Tetragonal Y2Li2In from first principles

This crystal was modelled from Y2Cu2In (P4/mbm) by replacing Cu by Li.

How was it computed?
We optimised the atoms and lattice with plane-wave PBEsol in our DFT code, keeping the symmetry. We then ran the hybrid HSE06 (our DFT code) and r2SCAN (GPAW) on the result. For comparison we relaxed it with the machine-learned potential PET-OMat-S.

Computing times, on virtual CPUs of a shared AMD EPYC server
Method | k-points | One run
PBEsol (our DFT code) | 4×4×8 | 27 s on 1 CPU
r2SCAN (GPAW) | 4×4×8 | not given
r2SCAN-L (VASP) | 4×4×8 | not given
HSE06 (our DFT code) | 4×4×8 | 61 s on 4 CPUs
PET-OMat-S | n/a | under 1 s on 1 CPU
One run is the wall time to compute the 10-atom cell from scratch, at fixed geometry with those k-points, plus any analysis of its bands, orbitals and charges, which differs between methods.

The cell's proportions changed by 35% as it relaxed. HSE06 tends to make a metal's bands too wide and its moments too large, so a GGA is often nearer to measurement. The density of states is a broadened average over interpolated bands, and can be 20% or more from the value at the Fermi level itself.

Where are the atoms?
data_Y2Li2In
_symmetry_space_group_name_H-M 'P4/mbm'
_symmetry_Int_Tables_number 127
_cell_length_a 6.936
_cell_length_b 6.936
_cell_length_c 4.755
_cell_angle_alpha 90
_cell_angle_beta 90
_cell_angle_gamma 90
loop_
_atom_site_label
_atom_site_fract_x
_atom_site_fract_y
_atom_site_fract_z
Li1 0.1252 0.3748 0.5
Y1 0.3096 0.1904 0
In1 0 0 0.5

What is known of its stability?
At 0 K, PBEsol finds almost no stiffness against one strain.

What does the calculation predict?
Formation energy (eV/atom): PBEsol gives −0.143, PET-OMat-S gives −0.138
Volume per atom (Å³): PBEsol gives 22.87, PET-OMat-S gives 23.73
Density of states at E_F (states/eV per atom): PBEsol gives 1.05, HSE06 gives 0.75, r2SCAN gives 0.92
Highest phonon at Γ (cm⁻¹): PBEsol gives 416, PET-OMat-S gives 423

It has no band gap in PBEsol, and the states at the Fermi level are mainly Y d. It has none in HSE06 either.